RbSnBr2I (P4/mmm)

This crystal was modelled from CsPbBr2I (P4/mmm; itself made from CsPbBr3 by substitution) by replacing Cs by Rb, then replacing Pb by Sn.

How was it computed?
Structure relaxed by PBE in the program Quantum ESPRESSO. Also run on that structure: G0W0@PBE (ABINIT) and MS2 (GPAW). Relaxed separately: the machine-learned potential PET-OMAD-S.

Computing times, on virtual CPUs of a shared Intel Xeon (Granite Rapids) server
Method | k-points | One run
PBE (Quantum ESPRESSO) | 5×5×4 | 4.4 min on 1 CPU
MS2 (GPAW) | 5×5×4 | not given
G0W0@PBE (ABINIT) | 2×2×2 | not given
PET-OMAD-S | n/a | under 1 s on 1 CPU
One run is the wall time to compute the 5-atom cell from scratch, at fixed geometry with those k-points, plus any analysis of its bands, orbitals and charges, which differs between methods.

A machine-learned potential finds that this structure, once disturbed, distorts and gains at least 36 meV per atom. The G0W0@PBE gap is rough, as its k-mesh is coarse. Spin-orbit coupling is left out of the properties listed below, though the crystal holds I. The formation energy's elemental references include the Br2 molecule and the I2 molecule.

Where are the atoms?
The crystal is tetragonal (P4/mmm). Its primitive cell in extended XYZ format, in Å:
5
Lattice="5.8449 0 0 0 5.8449 0 0 0 6.3323" pbc="T T T"
Br 2.922 0 3.166
Br 0 2.922 3.166
I 2.922 2.922 0
Rb 0 0 0
Sn 2.922 2.922 3.166

Sn has 4 Br at 2.92 and 2 I at 3.17 Å.

What does the calculation predict?
Band gap (eV): PBE gives 0.36, G0W0@PBE gives 0.88, MS2 gives 0.33
Formation energy (eV/atom): PBE gives −1.189, PET-OMAD-S gives −1.186
Volume per atom (Å³): PBE gives 43.27, PET-OMAD-S gives 40.34
Bulk modulus (GPa): PET-OMAD-S gives 18
Harmonic-mean electron mass (m_e): MS2 gives 0.076
Harmonic-mean hole mass (m_e): MS2 gives 0.05
Shear modulus (GPa): PET-OMAD-S gives 7

In PBE the gap is direct; the valence edge is mainly Br p and Sn s; the conduction edge is mainly Sn p.

What is known of its stability?
At 0 K, PBE finds it unstable, with imaginary vibration at the zone centre (down to 34i cm⁻¹).